Relaxed structures: Mg6AgIn

In Mg6AgIn, one Mg atom in 24 (next to 4 In and 8 Mg) was replaced by Li, Mn or Au. All runs used one cell of 32 atoms, in which the atoms and the lattice relaxed.

Mg6AgIn (P4/mmm), relaxed in PBE:
{"group": "P4/mmm", "cell": {"a": 4.423, "c": 8.82}, "sites": [["Ag", "1a", 0, 0, 0], ["In", "1b", 0, 0, 0.5], ["Mg", "1c", 0.5, 0.5, 0], ["Mg", "1d", 0.5, 0.5, 0.5], ["Mg", "4i", 0, 0.5, 0.2386]]}

Li substituting for Mg (next to 4 In and 8 Mg) in Mg6AgIn (P4/mmm), 1 in 24, relaxed in PBE:
{"group": "I4/mmm", "cell": {"a": 8.815, "c": 17.655}, "sites": [["Ag", "8f", 0.25, 0.25, 0.25], ["In", "8h", 0.2479, 0.2479, 0.5], ["Li", "2b", 0, 0, 0.5], ["Mg", "2a", 0, 0, 0], ["Mg", "4c", 0, 0.5, 0], ["Mg", "4d", 0, 0.5, 0.25], ["Mg", "4e", 0, 0, 0.2505], ["Mg", "16n", 0, 0.2488, 0.3704], ["Mg", "16n", 0, 0.2498, 0.1307]]}

Mn substituting for Mg (next to 4 In and 8 Mg) in Mg6AgIn (P4/mmm), 1 in 24, spin-polarized, relaxed in PBE:
{"group": "I4/mmm", "cell": {"a": 8.767, "c": 17.652}, "sites": [["Ag", "8f", 0.25, 0.25, 0.25], ["In", "8h", 0.243, 0.243, 0.5], ["Mg", "2a", 0, 0, 0], ["Mg", "4c", 0, 0.5, 0], ["Mg", "4d", 0, 0.5, 0.25], ["Mg", "4e", 0, 0, 0.2488], ["Mg", "16n", 0, 0.2452, 0.3715], ["Mg", "16n", 0, 0.2508, 0.1293], ["Mn", "2b", 0, 0, 0.5]]}

Au substituting for Mg (next to 4 In and 8 Mg) in Mg6AgIn (P4/mmm), 1 in 24, relaxed in PBE:
{"group": "I4/mmm", "cell": {"a": 8.983, "c": 16.851}, "sites": [["Ag", "8f", 0.25, 0.25, 0.25], ["Au", "2b", 0, 0, 0.5], ["In", "8h", 0.2472, 0.2472, 0], ["Mg", "2a", 0, 0, 0], ["Mg", "4c", 0, 0.5, 0], ["Mg", "4d", 0, 0.5, 0.25], ["Mg", "4e", 0, 0, 0.2489], ["Mg", "16n", 0, 0.2437, 0.3746], ["Mg", "16n", 0, 0.2516, 0.1309]]}
